Crystal record: Ir2AgPt3Ni2Al8 (Amm2)

Ir2AgPt3Ni2Al8 was derived from IrPt2NiAl4 (I4mm; itself made from NiAl by substitution) by replacing 25% of the Pt by Ag in an ordered pattern.

We optimised the atoms and lattice with plane-wave r2SCAN in VASP, keeping the symmetry. For comparison we relaxed it with the machine-learned potential PET-OMat-S.

Computing times, on virtual CPUs of a shared Intel Xeon server
Method | k-points | One run
r2SCAN (VASP) | 6×6×6 | not given
r2SCAN (GPAW) | 6×6×6 | 9.8 min on 8 CPUs
SCAN+rVV10 (VASP) | 6×6×6 | not given
PET-OMat-S | n/a | under 1 s on 1 CPU
One run is the wall time to compute the 16-atom cell from scratch, at fixed geometry with those k-points, plus any analysis of its bands, orbitals and charges, which differs between methods.

The properties listed below are for a state with no moment on Ni. The density of states is a broadened average over interpolated bands, and can be 20% or more from the value at the Fermi level itself.

The crystal is orthorhombic (Amm2). Its primitive cell in extended XYZ format, in Å:
16
Lattice="-4.1596 4.1596 0 -4.1533 -4.1533 0 2.0766 2.0766 6.3642" pbc="T T T"
Al -6.25 0.058 1.577
Al -2.063 -0.052 1.577
Al -4.212 2.097 1.577
Al -4.101 -2.091 1.577
Al -4.056 2.077 4.802
Al -0.103 2.082 4.802
Al -2.077 4.056 4.802
Al -2.082 0.103 4.802
Ni 0 0 6.24
Ni -4.156 0.003 6.258
Ir 0 0 3.308
Ir -4.156 0.003 3.286
Ag -2.077 -2.077 6.323
Pt -4.156 0.003 0.185
Pt -2.08 2.08 2.933
Pt -2.077 -2.077 3.227

Property | Method and value
Formation energy (eV/atom) | r2SCAN gives −0.784, PET-OMat-S gives −0.728
Volume per atom (Å³) | r2SCAN gives 13.74, PET-OMat-S gives 14.17
Bulk modulus (GPa) | PET-OMat-S gives 159
Density of states within 0.4 eV of E_F (states/eV per atom) | r2SCAN gives 0.32

It has no band gap in r2SCAN, and the states at the Fermi level are mainly Ir d, Ni d and Pt d.

At 0 K, PET-OMat-S finds no imaginary vibration at the zone centre. Its r2SCAN energy of mixing from IrPt2NiAl4 and IrAg2NiAl4 in the I4mm structure is +15 meV/atom.